Crystal record: In4AlSb4As (I-4m2)

In4AlSb4As was modelled from In4AlP4As (I-4m2; itself made from InP by substitution) by replacing P by Sb.

Method
We optimised the atoms and lattice with plane-wave r2SCAN in VASP, keeping the symmetry. We then ran the hybrid HSE06 (VASP) on the result. For comparison we relaxed it with PBEsol (VASP) and the machine-learned potential MACE-MPA-0.

Computing times, on virtual CPUs of a shared Intel Xeon server
Method | k-points | One run
r2SCAN (VASP) | 6×6×6 | 3.8 min on 4 CPUs
PBEsol (VASP) | 6×6×6 | 2.4 min on 2 CPUs
TPSS (VASP) | 6×6×6 | 32 min on 2 CPUs
B1WC (VASP) | 3×3×3 | 3.7 min on 8 CPUs
HSE06 (VASP) | 8×8×8 | 2 h on 16 CPUs
MACE-MPA-0 | n/a | under 1 s on 1 CPU
One run is the wall time to compute the 10-atom cell from scratch, at fixed geometry with those k-points, plus any analysis of its bands, orbitals and charges, which differs between methods. HSE06 (VASP) takes its exact exchange from every second k-point along each axis.

Spin-orbit coupling is left out of the properties listed below, though the crystal holds Sb.

Structure
Tetragonal, I-4m2 (No. 119), with a = 4.522 Å, c = 31.904 Å
Al 2a (0, 0, 0)
Sb 4f (1/2, 0, 0.1517), 4f (0, 1/2, 0.0463)
As 2c (0, 1/2, 1/4)
In 4e (0, 0, 0.4007), 4e (0, 0, 0.2042)

Al has 4 Sb at 2.70 Å.

Properties
Band gap (eV): r2SCAN gives 0.27, HSE06 gives 0.51, PBEsol gives 0.00
Formation energy (eV/atom): r2SCAN gives −0.260, PBEsol gives −0.091, MACE-MPA-0 gives −0.144
Volume per atom (Å³): r2SCAN gives 32.62, PBEsol gives 32.20, MACE-MPA-0 gives 33.44
Bulk modulus (GPa): MACE-MPA-0 gives 45

The r2SCAN gap is so narrow that the bands may be crossed or inverted. LMBJ in the program VASP has no result, as it failed a test of convergence.

Stability
At 0 K, MACE-MPA-0 finds no imaginary vibration in a supercell of 40 atoms.